Relaxed structures: ScAlO3

The amount of Ge in ScAlO3 was varied, by putting it in place of one Al atom in cells of 40 and 20 atoms. In each cell the atoms and the lattice relaxed.

ScAlO3 (Pnma), relaxed in BEEF-vdW (VASP):
{"group": "Pnma", "cell": {"a": 5.264, "b": 7.325, "c": 4.983}, "sites": [["Al", "4a", 0, 0, 0], ["O", "4c", 0.0459, 0.75, 0.1222], ["O", "8d", 0.1957, 0.5627, 0.6929], ["Sc", "4c", 0.0666, 0.25, 0.4782]]}

Ge substituting for Al in ScAlO3 (Pnma), 12.5% Ge, spin-polarized, relaxed in HSE06 (our DFT code):
40
Lattice="-5.2479 0.0085 -4.9511 5.2444 -0.0134 -4.9474 0.0152 -7.2916 -0.0036" pbc="T T T"
O 0.291 -1.918 -9.225
O -1.032 -4.119 -8.382
O -1.049 -6.764 -8.292
Sc 0.383 -5.44 -7.505
Sc -0.362 -1.843 -7.28
O -2.89 -5.464 -6.805
O 2.391 -5.466 -6.795
O 1.024 -3.212 -6.472
O 0.999 -0.459 -6.485
O -1.587 -3.201 -5.911
O 3.647 -3.174 -5.907
O -1.61 -0.465 -5.884
O 3.574 -0.518 -5.938
O -0.228 -5.465 -5.536
Sc -2.966 -1.854 -5.076
Sc 2.251 -1.842 -5.059
Al 0.006 -3.648 -4.951
Al -0.002 -0.002 -4.949
Sc -2.239 -5.454 -4.843
Sc 2.977 -5.442 -4.826
O 0.239 -1.832 -4.366
O -3.562 -6.779 -3.965
O 1.622 -6.832 -4.018
O -3.635 -4.122 -3.995
O 1.599 -4.096 -3.991
O -0.987 -6.838 -3.417
O -1.013 -4.084 -3.43
O -2.379 -1.831 -3.107
O 2.902 -1.832 -3.097
Sc 0.374 -5.454 -2.622
Al 2.63 -3.653 -2.475
Al -2.616 -3.642 -2.477
Al -2.624 0.004 -2.476
Al 2.622 -0.007 -2.474
Sc -0.372 -1.857 -2.397
O 1.061 -0.533 -1.61
O 1.044 -3.178 -1.52
O -0.28 -5.379 -0.677
Al 0.008 -3.646 -0.002
Ge 0 0 0

Ge substituting for Al in ScAlO3 (Pnma), 12.5% Ge, spin-polarized, relaxed in PBEsol (our DFT code):
40
Lattice="-5.2523 0.0032 -4.9465 5.2494 -0.0107 -4.9435 0.0097 -7.2808 -0.0054" pbc="T T T"
O 0.289 -1.905 -9.213
O -1.03 -4.117 -8.371
O -1.042 -6.76 -8.286
Sc 0.386 -5.434 -7.501
Sc -0.367 -1.84 -7.273
O -2.894 -5.462 -6.801
O 2.392 -5.462 -6.786
O 1.02 -3.208 -6.475
O 1.001 -0.461 -6.485
O -1.595 -3.198 -5.9
O 3.645 -3.175 -5.895
O -1.618 -0.465 -5.872
O 3.587 -0.527 -5.924
O -0.23 -5.46 -5.536
Sc -2.974 -1.856 -5.075
Sc 2.247 -1.84 -5.056
Al 0.003 -3.644 -4.948
Al -0.001 -0.004 -4.945
Sc -2.24 -5.448 -4.84
Sc 2.981 -5.433 -4.821
O 0.236 -1.829 -4.359
O -3.58 -6.761 -3.971
O 1.625 -6.823 -4.023
O -3.638 -4.113 -4.001
O 1.602 -4.09 -3.995
O -0.994 -6.828 -3.411
O -1.013 -4.08 -3.421
O -2.385 -1.826 -3.11
O 2.901 -1.826 -3.094
Sc 0.374 -5.448 -2.622
Al -2.621 -3.639 -2.476
Al 2.63 -3.646 -2.474
Al -2.626 0.002 -2.473
Al 2.625 -0.005 -2.472
Sc -0.379 -1.854 -2.395
O 1.049 -0.528 -1.61
O 1.037 -3.171 -1.524
O -0.282 -5.383 -0.683
Al 0.005 -3.64 -0.003
Ge 0 0 0

Ge substituting for Al in ScAlO3 (Pnma), 12.5% Ge, spin-polarized, relaxed in r2SCAN (our DFT code):
40
Lattice="-5.2571 0.0049 -4.9564 5.2545 -0.0105 -4.9537 0.0106 -7.2832 -0.0041" pbc="T T T"
O 0.282 -1.906 -9.242
O -1.033 -4.111 -8.391
O -1.046 -6.771 -8.304
Sc 0.383 -5.436 -7.511
Sc -0.364 -1.839 -7.292
O -2.89 -5.461 -6.824
O 2.402 -5.462 -6.81
O 1.024 -3.216 -6.483
O 1.002 -0.45 -6.496
O -1.593 -3.205 -5.915
O 3.651 -3.179 -5.911
O -1.617 -0.456 -5.887
O 3.588 -0.513 -5.938
O -0.223 -5.46 -5.537
Sc -2.973 -1.854 -5.079
Sc 2.253 -1.838 -5.062
Al 0.004 -3.644 -4.957
Al -0.001 -0.003 -4.955
Sc -2.245 -5.451 -4.852
Sc 2.981 -5.435 -4.835
O 0.231 -1.828 -4.378
O -3.58 -6.776 -3.977
O 1.625 -6.833 -4.027
O -3.643 -4.11 -4.004
O 1.601 -4.084 -3.999
O -0.994 -6.838 -3.419
O -1.016 -4.073 -3.431
O -2.394 -1.827 -3.104
O 2.898 -1.827 -3.09
Sc 0.372 -5.45 -2.622
Al -2.623 -3.639 -2.48
Al 2.633 -3.647 -2.479
Al -2.629 0.002 -2.478
Al 2.627 -0.005 -2.477
Sc -0.375 -1.853 -2.403
O 1.054 -0.518 -1.61
O 1.041 -3.178 -1.523
O -0.274 -5.382 -0.672
Al 0.005 -3.642 -0.002
Ge 0 0 0

Ge substituting for Al in ScAlO3 (Pnma), 12.5% Ge, spin-polarized, relaxed in BEEF-vdW (VASP):
40
Lattice="-5.3017 0.0098 -5.013 5.2973 -0.0132 -5.0083 0.0158 -7.4118 -0.0024" pbc="T T T"
O 0.298 -1.953 -9.336
O -1.047 -4.186 -8.49
O -1.065 -6.867 -8.393
Sc 0.373 -5.526 -7.596
Sc -0.35 -1.873 -7.372
O -2.923 -5.554 -6.886
O 2.413 -5.555 -6.875
O 1.011 -0.468 -6.562
O 1.038 -3.262 -6.547
O -1.6 -3.249 -5.988
O 3.688 -3.223 -5.985
O -1.624 -0.471 -5.96
O 3.609 -0.529 -6.016
O -0.232 -5.553 -5.607
Sc -2.98 -1.882 -5.139
Sc 2.287 -1.874 -5.118
Al 0.006 -3.708 -5.012
Al -0.002 -0.002 -5.011
Sc -2.276 -5.541 -4.906
Sc 2.991 -5.534 -4.885
O 0.244 -1.862 -4.416
O 1.635 -6.944 -4.064
O -3.598 -6.887 -4.008
O -3.677 -4.192 -4.039
O 1.611 -4.166 -4.036
O -1 -6.948 -3.461
O -1.027 -4.153 -3.477
O -2.402 -1.86 -3.148
O 2.934 -1.861 -3.137
Sc 0.361 -5.543 -2.652
Al -2.643 -3.701 -2.508
Al 2.657 -3.712 -2.505
Al -2.651 0.005 -2.506
Al 2.649 -0.007 -2.504
Sc -0.361 -1.889 -2.428
O 1.077 -0.548 -1.63
O 1.059 -3.229 -1.534
O -0.287 -5.463 -0.688
Al 0.008 -3.706 -0.001
Ge 0 0 0

Ge substituting for Al in ScAlO3 (Pnma), 25% Ge, spin-polarized, relaxed in HSE06 (our DFT code):
20
Lattice="0.0031 0.0113 4.9679 5.2681 -0.0239 0.0033 -0.0332 7.4124 0.0165" pbc="T T T"
Ge 0 0 0
Al -0.017 3.706 0.008
Sc 2.981 1.898 0.139
O 0.265 5.456 0.664
O 1.677 0.536 0.99
O 1.587 3.225 0.981
O 4.214 3.23 1.534
O 4.217 0.537 1.63
O 2.89 5.536 1.838
Sc 0.365 1.915 2.376
Al 2.636 -0.006 2.486
Al 2.619 3.7 2.494
Sc 4.873 5.485 2.612
O 2.348 1.863 3.149
O 1.021 6.863 3.358
O 1.024 4.17 3.454
O 3.651 4.175 4.007
O 3.561 6.864 3.998
O 4.973 1.943 4.323
Sc 2.257 5.502 4.849

Ge substituting for Al in ScAlO3 (Pnma), 25% Ge, spin-polarized, relaxed in PBEsol (our DFT code) (doubtful):
20
Lattice="-0.0053 0.0154 4.9566 5.2766 -0.0231 -0.0056 -0.0321 7.4052 0.0227" pbc="T T T"
Ge 0 0 0
Al -0.016 3.703 0.011
Sc 2.993 1.897 0.147
O 0.269 5.464 0.671
O 1.665 0.545 0.982
O 1.59 3.225 0.974
O 4.224 3.236 1.534
O 4.216 0.55 1.596
O 2.892 5.54 1.828
Sc 0.367 1.92 2.372
Al 2.636 -0.004 2.475
Al 2.62 3.699 2.487
Sc 4.872 5.477 2.602
O 2.347 1.858 3.146
O 1.015 4.162 3.44
O 1.024 6.848 3.377
O 3.649 4.172 4
O 3.574 6.853 3.992
O 4.97 1.934 4.303
Sc 2.246 5.501 4.827

Ge substituting for Al in ScAlO3 (Pnma), 25% Ge, spin-polarized, relaxed in r2SCAN (our DFT code):
20
Lattice="0.0022 0.0087 4.9764 5.2801 -0.0174 0.0024 -0.0242 7.3905 0.0127" pbc="T T T"
Ge 0 0 0
Al -0.012 3.695 0.006
Sc 2.992 1.891 0.132
O 0.262 5.447 0.66
O 1.684 0.526 0.981
O 1.596 3.224 0.976
O 4.229 3.229 1.535
O 4.234 0.524 1.635
O 2.893 5.526 1.849
Sc 0.37 1.903 2.381
Al 2.641 -0.004 2.489
Al 2.629 3.691 2.496
Sc 4.888 5.479 2.61
O 2.365 1.856 3.143
O 1.025 6.858 3.357
O 1.029 4.153 3.456
O 3.662 4.158 4.015
O 3.575 6.856 4.01
O 4.996 1.935 4.332
Sc 2.266 5.491 4.86

Ge substituting for Al in ScAlO3 (Pnma), 25% Ge, spin-polarized, relaxed in BEEF-vdW (VASP):
20
Lattice="-0.0038 0.0146 5.0229 5.3258 -0.0303 -0.004 -0.0419 7.5604 0.0213" pbc="T T T"
Ge 0 0 0
Al -0.021 3.78 0.011
Sc 2.998 1.934 0.146
O 0.272 5.557 0.678
O 1.687 0.551 1.009
O 1.592 3.281 1.001
O 4.249 3.294 1.544
O 4.243 0.564 1.625
O 2.921 5.644 1.847
Sc 0.347 1.965 2.407
Al 2.661 -0.008 2.509
Al 2.64 3.772 2.52
Sc 4.933 5.579 2.633
O 2.359 1.9 3.193
O 1.037 6.98 3.415
O 1.031 4.251 3.496
O 3.688 4.263 4.04
O 3.593 6.994 4.031
O 5.008 1.988 4.362
Sc 2.282 5.611 4.894
